Trigonal BaPtCuZn from first principles

The starting structure is a calculated one from the Alexandria database (agm005211864).

We optimised the atoms and lattice with plane-wave r2SCAN in our DFT code, keeping the symmetry. For comparison we relaxed it with the hybrid HSE06 (our DFT code).

Computing times, on virtual CPUs of a shared Intel Xeon server
Method | k-points | One run
r2SCAN (our DFT code) | 9×9×9 | 2.1 min on 1 CPU
LAK (VASP) | 9×9×9 | not given
HSE06 (our DFT code) | 7×7×7 | 87 s on 4 CPUs
One run is the wall time to compute the 4-atom cell from scratch, at fixed geometry with those k-points, plus any analysis of its bands, orbitals and charges, which differs between methods.

The plasma energy is the unscreened one, from the bands' slopes on the Fermi surface, which was sampled on a fine grid of its own, and not on the k-mesh. It is not the plasmon's energy, which is shifted by transitions between bands. Among metals that have been measured, Drude fits to optical data mostly come within 10% of such values for simple and noble metals. They are up to about 40% lower for transition metals and their compounds, and lower still for strongly correlated ones. The mean over directions is a root mean square, and can be far from the value in any one direction: here the values in the basal plane and along c differ by a factor of up to 2.1. Spin-orbit coupling can matter with Pt: in tests on metals with 5d elements, it lowered the plasma energy by 5% typically and 17% at most. The resistivity is only the part that phonons cause in a perfect, ordered crystal, by the Boltzmann equation with harmonic phonons and no thermal expansion. In tests, half of 74 compounds measured 1.1 to 2 times r2SCAN's value, or 1.2 to 2.1 times PBEsol's, in part from their defects. A quarter measured more, carbides often several times as much, and a few about a third less than was computed. Spin-orbit coupling is left out, and can matter with Pt: in tests with Ta, W, Re, Ir and Pt, leaving it out put the resistivity 4 to 36% low. The mean over directions is the inverse of the mean conductivity, and is near a polycrystal's value. HSE06 tends to make a metal's bands too wide and its moments too large, so a GGA is often nearer to measurement.

Method | Formation energy (eV/atom) | Volume per atom (Å³) | Resistivity from phonons at 300 K (mean over directions), in μΩ cm | Drude plasma energy (mean over directions), in eV
r2SCAN | −0.517 | 23.04 | 24.7 | 4.10
HSE06 | −0.527 | 23.53 | n/a | n/a

It has no band gap in r2SCAN. It has none in HSE06 either.

At 0 K, r2SCAN finds no imaginary vibration in a supercell of 256 atoms.

The crystal is trigonal, R3m (No. 160, hexagonal axes), with a = 4.392 Å, c = 16.547 Å. Its sites are Cu 3a (0, 0, 0.8153); Zn 3a (0, 0, 0.5066); Ba 3a (0, 0, 0.9999); Pt 3a (0, 0, 0.1924).